Relaxed structures: Ca2Rh3NiGa4

One point defect at a time was put into Ca2Rh3NiGa4: Ga-on-Ca antisite; Ga vacancy (site 2 of 3); Rh-on-Ga antisite (site 3 of 3). The perfect cell has 30 atoms. Its lattice was held, and the atoms relaxed.

Ca2Rh3NiGa4 (P-4m2), relaxed in r2SCAN:
{"group": "P-4m2", "cell": {"a": 4.147, "c": 10.234}, "sites": [["Ca", "2g", 0, 0.5, 0.7561], ["Ga", "1c", 0.5, 0.5, 0.5], ["Ga", "1d", 0, 0, 0.5], ["Ga", "2g", 0, 0.5, 0.1239], ["Ni", "1a", 0, 0, 0], ["Rh", "1b", 0.5, 0.5, 0], ["Rh", "2g", 0, 0.5, 0.3658]]}

Ca2Rh3NiGa4 (P-4m2), relaxed in PBEsol:
{"group": "P-4m2", "cell": {"a": 4.111, "c": 10.251}, "sites": [["Ca", "2g", 0, 0.5, 0.7561], ["Ga", "1c", 0.5, 0.5, 0.5], ["Ga", "1d", 0, 0, 0.5], ["Ga", "2g", 0, 0.5, 0.1249], ["Ni", "1a", 0, 0, 0], ["Rh", "1b", 0.5, 0.5, 0], ["Rh", "2g", 0, 0.5, 0.3648]]}

A neutral Ga-on-Ca antisite in Ca2Rh3NiGa4 (P-4m2), 30-atom cell, relaxed in r2SCAN:
30
Lattice="4.1471 4.1471 0 -8.2941 4.1471 0 0 0 10.2344" pbc="T T T"
Ni 4.062 4.115 0.036
Rh 2.003 2.047 0.066
Rh -2.061 2.06 0.139
Ni -4.006 3.994 0.087
Ni -0.05 4.007 0.106
Rh -2.035 5.925 0.078
Ga -6.183 3.982 1.115
Ga 1.965 4.097 1.411
Ga -1.942 4.023 1.696
Ga 0.136 1.883 1.752
Ca -4.196 6.159 2.518
Ca -4.198 2.173 2.571
Rh -1.401 1.006 3.452
Rh -6.682 4.589 3.491
Rh -1.93 4.245 4.177
Ga 0.538 4.092 4.603
Ga -2.201 6.591 4.83
Ga -4.321 4.108 5.085
Ga 4.048 4.17 5.295
Ga -6.115 6.2 5.317
Ga -2.355 2.139 5.41
Rh -0.068 2.299 6.27
Rh -0.382 5.903 6.376
Rh -3.984 6.151 6.511
Ca -2.186 4.005 7.788
Ca 2.093 4.031 7.827
Ca -6.222 4.082 7.859
Ga -0.05 2.032 8.813
Ga 0.014 6.047 8.943
Ga -4.153 6.123 9.042

A neutral Ga-on-Ca antisite in Ca2Rh3NiGa4 (P-4m2), 30-atom cell, relaxed in PBEsol:
30
Lattice="4.1113 4.1113 0 -8.2227 4.1113 0 0 0 10.2505" pbc="T T T"
Ni 4.017 4.087 0.026
Rh -2.045 2.039 0.132
Rh 2.002 2.051 0.055
Ni -3.953 3.944 0.095
Ni -0.037 3.977 0.113
Rh -2.01 5.832 0.1
Ga -6.133 3.943 1.1
Ga 1.956 4.075 1.461
Ga 0.151 1.895 1.729
Ga -1.896 3.954 1.762
Ca -4.158 6.095 2.514
Ca -4.182 2.168 2.581
Rh -1.396 1.125 3.458
Rh -6.661 4.593 3.464
Rh -1.895 4.198 4.25
Ga 0.59 4.017 4.501
Ga -2.196 6.572 4.789
Ga -4.273 4.056 5.122
Ga 3.986 4.164 5.296
Ga -6.058 6.1 5.372
Ga -2.381 2.098 5.485
Rh -0.084 2.347 6.257
Rh -0.452 5.765 6.363
Rh -3.908 6.1 6.518
Ca -2.188 3.954 7.83
Ca 2.087 3.988 7.833
Ca -6.155 4.028 7.888
Ga -0.046 2.025 8.801
Ga 0.003 5.973 8.924
Ga -4.101 6.065 9.041

A neutral Ga vacancy (site 2 of 3) in Ca2Rh3NiGa4 (P-4m2), 30-atom cell, relaxed in r2SCAN:
{"group": "C222", "cell": {"a": 5.865, "b": 17.594, "c": 10.234}, "sites": [["Ca", "4k", 0.25, 0.25, 0.7503], ["Ca", "8l", 0.2455, 0.4166, 0.2478], ["Ga", "2c", 0, 0.5, 0.5], ["Ga", "4h", 0, 0.1652, 0.5], ["Ga", "4h", 0, 0.3387, 0.5], ["Ga", "4k", 0.25, 0.25, 0.1249], ["Ga", "8l", 0.2492, 0.0832, 0.8704], ["Ni", "2a", 0, 0, 0], ["Ni", "4g", 0, 0.3341, 0], ["Rh", "2b", 0, 0.5, 0], ["Rh", "4g", 0, 0.166, 0], ["Rh", "4k", 0.25, 0.25, 0.3707], ["Rh", "8l", 0.2313, 0.0765, 0.6259]]}

A neutral Ga vacancy (site 2 of 3) in Ca2Rh3NiGa4 (P-4m2), 30-atom cell, relaxed in PBEsol:
{"group": "C222", "cell": {"a": 5.814, "b": 17.443, "c": 10.251}, "sites": [["Ca", "4k", 0.25, 0.25, 0.7569], ["Ca", "8l", 0.2407, 0.414, 0.2498], ["Ga", "2c", 0, 0.5, 0.5], ["Ga", "4h", 0, 0.1735, 0.5], ["Ga", "4h", 0, 0.3417, 0.5], ["Ga", "4k", 0.25, 0.25, 0.1128], ["Ga", "8l", 0.244, 0.0787, 0.856], ["Ni", "2a", 0, 0, 0], ["Ni", "4g", 0, 0.342, 0], ["Rh", "2b", 0, 0.5, 0], ["Rh", "4g", 0, 0.1581, 0], ["Rh", "4k", 0.25, 0.25, 0.3598], ["Rh", "8l", 0.1845, 0.0649, 0.605]]}

A neutral Rh-on-Ga antisite (site 3 of 3) in Ca2Rh3NiGa4 (P-4m2), 30-atom cell, relaxed in r2SCAN:
30
Lattice="4.1471 4.1471 0 -8.2941 4.1471 0 0 0 10.2344" pbc="T T T"
Rh -1.96 2.053 0.008
Rh 1.96 2.095 0.008
Ni -4.147 4.147 0.013
Rh -2.074 6.221 0.003
Ga -2.061 4.131 1.26
Ga 2.074 4.147 1.309
Ga -6.233 4.163 1.26
Ca 0 2.074 2.544
Ca -4.129 6.216 2.453
Ca -0.018 6.226 2.453
Rh -6.202 4.133 3.741
Rh -2.092 4.161 3.741
Rh 2.074 4.147 3.786
Ga -2.162 2.093 5.117
Ga -4.147 4.147 5.125
Ga -0.024 4.239 5.11
Ga -6.132 6.201 5.117
Ga -2.074 6.221 5.133
Ga -4.123 8.202 5.11
Rh 0 2.074 6.278
Rh -4.186 2.123 6.562
Rh -4.108 6.171 6.562
Ca -2.025 4.123 7.805
Ca 2.074 4.147 7.757
Ca -6.269 4.171 7.805
Rh 0 2.074 8.654
Ga 0.049 6.187 9.056
Ga -4.196 6.254 9.056
Ni -0.019 0.111 10.228
Ni 0.019 4.036 10.228

A neutral Rh-on-Ga antisite (site 3 of 3) in Ca2Rh3NiGa4 (P-4m2), 30-atom cell, relaxed in PBEsol:
30
Lattice="4.1113 4.1113 0 -8.2227 4.1113 0 0 0 10.2505" pbc="T T T"
Rh -1.942 2.04 0.003
Rh 1.942 2.072 0.003
Ni -4.111 4.111 0.014
Rh -2.056 6.167 0.002
Ga -6.178 4.124 1.275
Ga -2.045 4.098 1.275
Ga 2.056 4.111 1.313
Ca 0 2.056 2.547
Ca -4.095 6.162 2.461
Ca -0.016 6.172 2.461
Rh -6.153 4.099 3.739
Rh -2.07 4.123 3.739
Rh 2.056 4.111 3.775
Ga -2.14 2.072 5.127
Ga -4.111 4.111 5.13
Ga -0.019 4.199 5.121
Ga -6.083 6.151 5.127
Ga -2.056 6.167 5.142
Ga -4.092 8.135 5.121
Rh 0 2.056 6.307
Rh -4.15 2.107 6.58
Rh -4.073 6.116 6.58
Ca -6.216 4.135 7.815
Ca -2.007 4.087 7.815
Ca 2.056 4.111 7.775
Rh 0 2.056 8.672
Ga 0.048 6.135 9.056
Ga -4.16 6.199 9.056
Ni -0.015 0.11 10.239
Ni 0.015 4.001 10.239
